YMn2In (R3m)

YMn2In was built from YCo2Zn (R3m) by replacing Co by Mn, then replacing Zn by In.

We optimised the atoms and lattice with plane-wave PBEsol in our DFT code, keeping the symmetry. For comparison we relaxed it with the machine-learned potential MACE-MPA-0 and r2SCAN (our DFT code).

Computing times, on virtual CPUs of a shared AMD EPYC server
Method | k-points | One run
PBEsol (our DFT code) | 12×12×12 | 2.1 min on 1 CPU
r2SCAN (our DFT code) | 12×12×12 | 2 min on 1 CPU
MACE-MPA-0 | n/a | under 1 s on 1 CPU
PBEsol+DMFT (w2dynamics) | 12×12×12 | not given
One run is the wall time to compute the 4-atom cell from scratch, at fixed geometry with those k-points, plus any analysis of its bands, orbitals and charges, which differs between methods. DMFT's k-points and times are for primitive cells, which can have fewer atoms, and one run covers its bands and all the iterations of its loop.

The formation energy's elemental references include antiferromagnetic fcc Mn. Bulk YMn2In was computed with parallel spins. At its relaxed geometry under PBEsol, one antiparallel start ends within 15 meV per magnetic atom, so the true order is left open. A review of the runs doubts the formation energy and spin moment per atom from AM05 (VASP) and PBEsol (SIESTA), as a missing or small moment may come from starting with too little spin, or none.

The crystal is trigonal (R3m). Its primitive cell in JSON:
{"lattice_angstrom": [[4.0512, 0.0, 0.0], [-2.0256, -3.5085, 0.0], [0.0, 2.339, -5.4421]], "species": ["Mn", "Mn", "In", "Y"], "fractional": [[0.2047, 0.4093, 0.614], [0.5451, 0.0902, 0.6353], [0.7902, 0.5804, 0.3707], [0.994, 0.988, 0.982]]}

Property | Method and value
Formation energy (eV/atom) | MACE-MPA-0 gives −0.063
Spin moment per atom (μB) | r2SCAN gives 1.82
Volume per atom (Å³) | MACE-MPA-0 gives 20.12
Bulk modulus (GPa) | MACE-MPA-0 gives 79

Local-orbital PBEsol in the program SIESTA disagrees on the spin moment per atom, giving 0.00 μB. AM05 in the program VASP disagrees on the spin moment per atom, giving 0.00 μB. BEEF-vdW in the program VASP has no result, as it relaxes the crystal to another structure. The hybrid HSE06 in our DFT code has no result, as its electronic state failed the program's own checks. Dynamical mean-field theory (PBEsol+DMFT in w2dynamics; U = 6 eV and J = 0.76 eV on Mn d) describes the paramagnet at 600 K. Such results depend on U and J. The paramagnet is a metal whose quasiparticles are damped, so its mass enhancement is rough. It has a mass enhancement of 2.7 and unscreened d moments of up to 1.5 μB.

At 0 K, r2SCAN finds no imaginary vibration at the zone centre. In PBEsol it is unstable against its elements.